Relaxed structures: Sn2GeSiO8

Biaxial strain was applied to Sn2GeSiO8 in the (001) plane. Positive strain is tensile. Indices refer to the conventional cell of the ordered crystal (P2/m). The atoms and the rest of the lattice relaxed, so that the only stress is the imposed one.

Sn2GeSiO8 (P2/m), +0.75% biaxial strain in the (001) plane, relaxed in PBE:
{"group": "P2/m", "cell": {"a": 4.627, "b": 3.053, "c": 9.124, "beta": 91.45}, "sites": [["Ge", "1a", 0, 0, 0], ["O", "2m", 0.2775, 0, 0.6366], ["O", "2m", 0.3006, 0, 0.1484], ["O", "2n", 0.1747, 0.5, 0.4123], ["O", "2n", 0.1795, 0.5, 0.9051], ["Si", "1c", 0, 0, 0.5], ["Sn", "2n", 0.4968, 0.5, 0.7426]]}

Sn2GeSiO8 (P2/m), +1.5% biaxial strain in the (001) plane, relaxed in PBE:
{"group": "P2/m", "cell": {"a": 4.661, "b": 3.076, "c": 9.049, "beta": 91.55}, "sites": [["Ge", "1a", 0, 0, 0], ["O", "2m", 0.279, 0, 0.6359], ["O", "2m", 0.3029, 0, 0.1474], ["O", "2n", 0.1728, 0.5, 0.4111], ["O", "2n", 0.1771, 0.5, 0.904], ["Si", "1c", 0, 0, 0.5], ["Sn", "2n", 0.4967, 0.5, 0.7427]]}

Sn2GeSiO8 (P2/m), +2.25% biaxial strain in the (001) plane, relaxed in PBE:
{"group": "P2/m", "cell": {"a": 4.696, "b": 3.099, "c": 8.977, "beta": 91.64}, "sites": [["Ge", "1a", 0, 0, 0], ["O", "2m", 0.28, 0, 0.6355], ["O", "2m", 0.3046, 0, 0.1468], ["O", "2n", 0.1713, 0.5, 0.4101], ["O", "2n", 0.1754, 0.5, 0.9031], ["Si", "1c", 0, 0, 0.5], ["Sn", "2n", 0.4966, 0.5, 0.7427]]}

Sn2GeSiO8 (P2/m), +2.25% biaxial strain in the (001) plane, other dimensions held, relaxed in PBE:
{"group": "P2/m", "cell": {"a": 4.696, "b": 3.099, "c": 9.201, "beta": 91.37}, "sites": [["Ge", "1a", 0, 0, 0], ["O", "2m", 0.2775, 0, 0.6367], ["O", "2m", 0.3027, 0, 0.1493], ["O", "2n", 0.1741, 0.5, 0.4125], ["O", "2n", 0.1781, 0.5, 0.9053], ["Si", "1c", 0, 0, 0.5], ["Sn", "2n", 0.4965, 0.5, 0.7423]]}
